Relaxed structures: Ga2AlSb3

One point defect at a time was put into Ga2AlSb3: Ga-on-Al antisite; Sb vacancy (next to 1 Al and 3 Ga); Sb vacancy (next to 2 Al and 2 Ga). The perfect cell has 30 atoms. Its lattice was held, and the atoms relaxed.

A neutral Ga-on-Al antisite in Ga2AlSb3 (Cm), 30-atom cell, relaxed in r2SCAN (VASP):
30
Lattice="1.2646 6.5239 7.1062 1.2634 -6.526 7.1044 10.0453 -0.0014 3.5607" pbc="T T T"
Al 5.654 -1.092 3.55
Ga 1.886 1.091 3.553
Sb 8.172 -1.093 4.438
Sb 4.392 1.089 4.447
Ga 4.4 -3.271 7.112
Al 8.169 -1.093 7.11
Ga 4.4 1.085 7.112
Ga 8.17 3.255 7.107
Al 4.399 5.432 7.103
Sb 3.14 -5.434 7.996
Sb 6.909 -3.279 8
Sb 3.158 -1.093 7.997
Sb 10.689 -1.093 7.994
Sb 6.91 1.093 8.001
Sb 3.141 3.248 7.997
Sb 10.678 3.257 7.998
Ga 10.679 -5.442 10.66
Ga 6.907 -3.272 10.662
Ga 3.151 -1.093 10.655
Al 10.684 -1.094 10.666
Ga 6.908 1.085 10.663
Ga 3.151 3.249 10.659
Ga 10.68 3.254 10.662
Sb 9.419 -3.278 11.549
Sb 5.659 -1.093 11.535
Sb 9.419 1.09 11.55
Sb 5.656 3.25 11.553
Ga 9.434 1.083 14.212
Sb 8.186 -1.094 15.088
Sb 11.942 1.08 15.103

A neutral Ga-on-Al antisite in Ga2AlSb3 (Cm), 30-atom cell, relaxed in PBEsol (VASP):
30
Lattice="1.2605 6.5093 7.0848 1.2592 -6.5115 7.083 10.0069 -0.0014 3.5509" pbc="T T T"
Al 5.631 -1.09 3.54
Ga 1.879 1.089 3.543
Sb 8.144 -1.09 4.424
Sb 4.374 1.09 4.436
Ga 4.383 -3.263 7.091
Al 8.137 -1.091 7.091
Ga 4.384 1.082 7.092
Ga 8.14 3.247 7.087
Al 4.381 5.42 7.082
Sb 3.128 -5.418 7.973
Sb 6.883 -3.275 7.978
Sb 3.15 -1.09 7.973
Sb 10.653 -1.091 7.969
Sb 6.883 1.094 7.978
Sb 3.129 3.238 7.974
Sb 10.639 3.25 7.975
Ga 10.639 -5.43 10.628
Ga 6.881 -3.265 10.63
Ga 3.139 -1.091 10.623
Al 10.643 -1.091 10.636
Ga 6.882 1.083 10.631
Ga 3.139 3.241 10.627
Ga 10.64 3.247 10.63
Sb 9.382 -3.274 11.516
Sb 5.639 -1.091 11.497
Sb 9.383 1.091 11.517
Sb 5.634 3.24 11.52
Ga 9.399 1.081 14.171
Sb 8.159 -1.092 15.04
Sb 11.898 1.077 15.059

A neutral Sb vacancy (next to 1 Al and 3 Ga) in Ga2AlSb3 (Cm), 30-atom cell, relaxed in r2SCAN (VASP):
29
Lattice="1.2646 6.5239 7.1062 1.2634 -6.526 7.1044 10.0453 -0.0014 3.5607" pbc="T T T"
Al 5.673 -1.176 3.584
Ga 1.843 1.043 3.613
Sb 4.379 0.987 4.49
Sb 8.115 -1.04 4.692
Ga 8.407 3.679 6.943
Ga 4.389 -3.4 7.015
Al 4.376 5.371 7.101
Ga 4.838 0.845 7.155
Al 7.666 -0.614 7.484
Sb 3.202 -1.172 7.921
Sb 3.119 -5.498 8.021
Sb 6.849 -3.177 8.018
Sb 10.458 -1.044 7.983
Sb 3.295 3.072 7.972
Sb 10.718 3.268 8.12
Ga 7.025 0.887 10.171
Al 3.172 -1.102 10.609
Al 10.708 -1.052 10.643
Ga 3.114 3.306 10.639
Ga 10.647 -5.505 10.691
Ga 6.799 -3.342 10.679
Ga 10.723 3.282 10.843
Sb 5.695 3.079 11.397
Sb 9.385 -3.289 11.476
Sb 5.694 -1.085 11.511
Sb 9.396 1.096 11.539
Ga 9.443 1.211 14.206
Sb 8.16 -0.986 15.116
Sb 11.946 1.091 15.102

A neutral Sb vacancy (next to 1 Al and 3 Ga) in Ga2AlSb3 (Cm), 30-atom cell, relaxed in PBEsol (VASP):
29
Lattice="1.2605 6.5093 7.0848 1.2592 -6.5115 7.083 10.0069 -0.0014 3.5509" pbc="T T T"
Al 5.664 -1.184 3.578
Ga 1.83 1.032 3.621
Sb 4.363 0.973 4.491
Sb 8.092 -1.039 4.716
Ga 8.383 3.677 6.917
Ga 4.38 -3.41 6.982
Ga 4.868 0.827 7.147
Al 4.359 5.353 7.084
Al 7.571 -0.543 7.499
Sb 3.202 -1.176 7.873
Sb 10.379 -1.044 7.946
Sb 3.3 3.038 7.943
Sb 3.107 -5.489 8.008
Sb 6.827 -3.144 7.99
Sb 10.684 3.262 8.111
Ga 7 0.88 10.104
Ga 6.761 -3.343 10.645
Al 3.162 -1.104 10.562
Al 10.661 -1.047 10.606
Ga 3.098 3.307 10.603
Ga 10.603 -5.503 10.66
Ga 10.69 3.276 10.828
Sb 5.68 3.051 11.347
Sb 9.344 -3.288 11.431
Sb 5.684 -1.075 11.47
Sb 9.345 1.099 11.502
Ga 9.412 1.228 14.164
Sb 8.138 -0.966 15.069
Sb 11.908 1.089 15.053

A neutral Sb vacancy (next to 2 Al and 2 Ga) in Ga2AlSb3 (Cm), 30-atom cell, relaxed in r2SCAN (VASP):
29
Lattice="1.2646 6.5239 7.1062 1.2634 -6.526 7.1044 10.0453 -0.0014 3.5607" pbc="T T T"
Al 5.597 -1.092 3.418
Ga 1.881 1.058 3.519
Sb 8.13 -1.093 4.38
Sb 4.373 1.08 4.465
Ga 4.401 -3.25 7.148
Al 8.171 -1.093 7.104
Ga 4.402 1.064 7.149
Ga 8.184 3.324 7.132
Sb 3.128 -5.466 7.915
Sb 3.129 3.28 7.917
Sb 6.931 -3.284 8.032
Sb 6.932 1.097 8.033
Sb 10.738 3.287 7.987
Sb 10.705 -1.094 8.056
Sb 3.291 -1.093 8.271
Ga 10.645 -5.404 10.64
Ga 10.646 3.217 10.641
Ga 3.146 3.282 10.625
Ga 6.846 -3.214 10.713
Ga 6.847 1.027 10.714
Al 10.794 -1.094 10.785
Al 3.623 -1.093 11.091
Sb 9.388 -3.243 11.575
Sb 9.389 1.055 11.575
Sb 5.637 3.259 11.571
Al 5.384 -1.094 13.61
Ga 9.448 1.013 14.237
Sb 7.949 -1.094 14.903
Sb 12.001 1.049 15.092

A neutral Sb vacancy (next to 2 Al and 2 Ga) in Ga2AlSb3 (Cm), 30-atom cell, relaxed in PBEsol (VASP):
29
Lattice="1.2605 6.5093 7.0848 1.2592 -6.5115 7.083 10.0069 -0.0014 3.5509" pbc="T T T"
Al 5.574 -1.09 3.402
Ga 1.877 1.05 3.507
Sb 8.105 -1.09 4.355
Sb 4.361 1.096 4.449
Ga 4.39 -3.244 7.124
Al 8.135 -1.091 7.081
Ga 4.391 1.063 7.125
Ga 8.159 3.319 7.116
Sb 3.12 -5.458 7.884
Sb 3.121 3.277 7.885
Sb 10.716 3.292 7.948
Sb 6.907 -3.278 8.027
Sb 10.664 -1.091 8.045
Sb 6.908 1.096 8.027
Sb 3.294 -1.09 8.259
Ga 10.601 -5.384 10.598
Ga 10.602 3.202 10.599
Ga 3.137 3.281 10.591
Ga 6.764 -3.124 10.711
Ga 6.765 0.942 10.712
Al 10.755 -1.091 10.778
Al 3.686 -1.091 11.057
Sb 9.327 -3.236 11.541
Sb 9.327 1.053 11.541
Sb 5.621 3.234 11.533
Al 5.375 -1.091 13.533
Ga 9.419 1.009 14.2
Sb 7.907 -1.092 14.846
Sb 11.976 1.035 15.032
